Relaxed structures: GaAlSb2

Films of GaAlSb2 with (010) faces were cut to different thicknesses. Each has the bulk's composition, and bare surfaces. Indices refer to the conventional cell of the ordered crystal (Cm). On the tetragonal axes of the simpler crystal in which Al and Ga aren't told apart, (010) is of the type {100}. The in-plane lattice was held at the bulk's, and all atoms relaxed.

GaAlSb2 (Cm), relaxed in PBE (GPAW):
{"group": "Cm", "cell": {"a": 6.365, "b": 5.475, "c": 6.302, "beta": 119.8}, "sites": [["Al", "2a", 0.0007, 0.5, 0.3859], ["Ga", "2a", 0.4996, 0, 0.8618], ["Sb", "2a", 0.0141, 0, 0.008], ["Sb", "2a", 0.4856, 0.5, 0.4944]]}

The (010) surface of GaAlSb2 (Cm), 5.5 Å film, relaxed in PBE (GPAW):
8
Lattice="6.357 -0.0019 0 -3.1184 5.4787 0 0 0 15.7443" pbc="T T F"
Sb 3.171 0.539 6.121
Sb 1.236 2.883 6.121
Ga -2.534 4.452 6.901
Al -0.974 1.712 7.347
Al 0.645 4.45 8.397
Ga 2.204 1.712 8.844
Sb 5.974 0.143 9.624
Sb -1.566 3.279 9.623

The (010) surface of GaAlSb2 (Cm), 8.2 Å film, relaxed in PBE (GPAW):
12
Lattice="6.357 -0.0019 0 -3.1184 5.4787 0 0 0 18.4886" pbc="T T F"
Sb 1.3 3.009 6.182
Sb 3.239 0.163 6.412
Ga 3.998 4.02 6.522
Al -0.813 1.522 7.066
Al 3.069 0.27 9.244
Ga 1.678 2.582 9.244
Sb -1.232 3.218 9.244
Sb 2.808 5.253 9.244
Al -0.813 1.522 11.423
Ga 3.998 4.02 11.967
Sb 3.239 0.163 12.076
Sb 1.3 3.009 12.307

The (010) surface of GaAlSb2 (Cm), 11.0 Å film, relaxed in PBE (GPAW):
16
Lattice="6.357 -0.0019 0 -3.1184 5.4787 0 0 0 21.2329" pbc="T T F"
Sb 1.503 2.629 6.03
Sb 3.216 0.293 6.101
Ga 3.793 4.42 6.749
Al -0.803 1.457 7.076
Ga 2.011 2.04 8.734
Al 0.241 5.195 8.944
Sb -1.54 3.066 9.313
Sb 6.091 0.069 9.501
Sb 1.353 2.809 11.732
Sb 3.198 0.326 11.92
Al -1.378 2.456 12.289
Ga 3.631 4.778 12.499
Al 0.817 4.195 14.157
Ga 2.174 1.681 14.484
Sb -1.521 3.033 15.132
Sb 3.123 5.367 15.203
